Relaxed structures: GaAl3N4

The amount of C in GaAl3N4 was varied, by putting it in place of one N atom in cells of 32, 16 and 8 atoms. In each cell the atoms and the lattice relaxed.

C substituting for N in GaAl3N4 (P-43m), 6.25% C, spin-polarized, relaxed in PBEsol (VASP):
{"group": "R3m", "cell": {"a": 12.499, "c": 7.671}, "sites": [["Al", "9b", 0.0853, 0.1707, 0.1636], ["Al", "9b", 0.1668, 0.0834, 0.8344], ["Al", "18c", 0.0006, 0.2493, 0.4997], ["C", "3a", 0, 0, 0.2504], ["Ga", "3a", 0, 0, 0.5026], ["Ga", "9b", 0.1671, 0.3341, 0.8322], ["N", "9b", 0.0001, 0.5, 0.2449], ["N", "9b", 0.0822, 0.1644, 0.9165], ["N", "9b", 0.1715, 0.0858, 0.5882], ["N", "18c", 0.0034, 0.2531, 0.2517]]}

C substituting for N in GaAl3N4 (P-43m), 12.5% C, spin-polarized, relaxed in PBEsol (VASP):
{"group": "R3m", "cell": {"a": 6.28, "c": 15.352}, "sites": [["Al", "9b", 0.0005, 0.5002, 0.5002], ["Al", "9b", 0.17, 0.34, 0.3326], ["C", "3a", 0, 0, 0.3736], ["Ga", "3a", 0, 0, 0.0001], ["Ga", "3a", 0, 0, 0.5004], ["N", "3a", 0, 0, 0.8725], ["N", "9b", 0.0062, 0.5031, 0.376], ["N", "9b", 0.0073, 0.5036, 0.8757]]}

C substituting for N in GaAl3N4 (P-43m), 25% C, spin-polarized, relaxed in PBEsol (VASP):
{"group": "R3m", "cell": {"a": 6.333, "c": 7.707}, "sites": [["Al", "9b", 0.0062, 0.5031, 0.9991], ["C", "3a", 0, 0, 0.7466], ["Ga", "3a", 0, 0, 0.0011], ["N", "9b", 0.17, 0.3399, 0.085]]}
